Crystal record: Hf2ZrSnO8 (R3m)

Hf2ZrSnO8 was derived from Hf2ZrTiO8 (R3m; itself made from HfO2 by substitution) by replacing Ti by Ge, then replacing Ge by Sn.

How was it computed?
r2SCAN: meta-GGA DFT (our DFT code), gave the structure
PBE: plane-wave DFT (our DFT code), relaxed for itself
MACE-MPA-0: machine-learned potential, relaxed for itself

Computing times, on virtual CPUs of a shared Intel Xeon (Granite Rapids) server
Method | k-points | One run
r2SCAN (our DFT code) | 11×11×11 | 2.6 min on 8 CPUs
r2SCAN (VASP) | 11×11×11 | not given
PBE (our DFT code) | 11×11×11 | 3.8 min on 2 CPUs
r2SCAN+D3(BJ)-ATM (our DFT code) | 11×11×11 | 8.5 min on 1 CPU
MACE-MPA-0 | n/a | under 1 s on 1 CPU
One run is the wall time to compute the 12-atom cell from scratch, at fixed geometry with those k-points, plus any analysis of its bands, orbitals and charges, which differs between methods.

A machine-learned potential finds that this structure, once disturbed, distorts and gains at least 76 meV per atom.

Where are the atoms?
The crystal is trigonal (R3m). Its primitive cell in extended XYZ format, in Å:
12
Lattice="-3.5634 0 0 1.7817 -3.086 0 1.7817 1.0287 11.8549" pbc="T T T"
O 0 -2.057 9.614
O 0 0 11.08
O 0 0 6.684
O 1.782 -1.029 8.141
O -1.782 -1.029 3.72
O 0 -2.057 5.197
O 0 -2.057 0.748
O 0 0 2.233
Sn 0 -2.057 2.977
Zr 0 -2.057 11.838
Hf 0 0 8.88
Hf 1.782 -1.029 5.945

What does the calculation predict?
Property | r2SCAN | PBE | MACE-MPA-0
Band gap (eV) | 3.42 | 2.53 | n/a
Formation energy (eV/atom) | −3.175 | −2.858 | −3.088
Volume per atom (Å³) | 10.86 | 11.16 | 11.10
Bulk modulus (GPa) | n/a | n/a | 239

In r2SCAN the gap is indirect; the valence edge is mainly O p; the conduction edge is mainly Sn s and O p.

What is known of its stability?
At 0 K, MACE-MPA-0 finds it unstable, with imaginary vibration in a supercell of 48 atoms (down to 203i cm⁻¹).